Computed properties of Pb2SiGeC2 (P3m1)

Pb2SiGeC2 was modelled from Sn2SiGe3 (P3m1; itself made from Ge by substitution) by replacing Sn by Pb, then replacing 66.7% of the Ge by C in an ordered pattern.

Structure relaxed by r2SCAN in our DFT code. Relaxed separately: the hybrid HSE06 (our DFT code) and PBEsol (our DFT code).

Computing times, on virtual CPUs of a shared AMD EPYC server
Method | k-points | One run
r2SCAN (our DFT code) | 10×10×4 | 42 s on 1 CPU
PBEsol (our DFT code) | 10×10×4 | 31 s on 1 CPU
r2SCAN+rVV10 (VASP) | 10×10×4 | not given
HSE06 (our DFT code) | 8×8×3 | 73 s on 2 CPUs
One run is the wall time to compute the 6-atom cell from scratch, at fixed geometry with those k-points, plus any analysis of its bands, orbitals and charges, which differs between methods.

An atom moved by 1.1 Å as the cell relaxed, so its bonds may not be those that it was built with. The cell's proportions changed by 47% as it relaxed. A machine-learned potential finds that this structure, once disturbed, distorts and gains at least 8 meV per atom. The formation energy's elemental references include diamond-cubic C. HSE06 tends to make a metal's bands too wide and its moments too large, so a GGA is often nearer to measurement. The density of states is a broadened average over interpolated bands, and can be 20% or more from the value at the Fermi level itself.

The crystal is trigonal (P3m1). Its primitive cell in POSCAR format:
Pb2SiGeC2
1.0
3.2971 0 0
-1.6486 2.8554 0
0 0 12.2849
Si Ge C Pb
1 1 2 2
Direct
0.3333 0.6667 0.3257
0 0 0.1169
0.6667 0.3333 0.6424
0 0 0.2863
0.6667 0.3333 0.8288
0.3333 0.6667 0.5499

At 0 K, r2SCAN finds no imaginary vibration at the zone centre, though the machine-learned potential PET-MAD-S 1.6 finds it unstable, with imaginary vibration in a supercell of 24 atoms (down to 109i cm⁻¹). In r2SCAN it is unstable against its elements.

Method | Formation energy (eV/atom) | Volume per atom (Å³) | Bulk modulus (GPa) | Density of states within 0.4 eV of E_F (states/eV per atom)
r2SCAN | 0.773 | 19.28 | n/a | 0.24
HSE06 | 0.862 | 18.93 | 49 | 0.20
PBEsol | 0.790 | 18.59 | 61 | 0.26

It has no band gap in r2SCAN, and the states at the Fermi level are mainly C p, Pb p and Ge p. It has none in HSE06 either.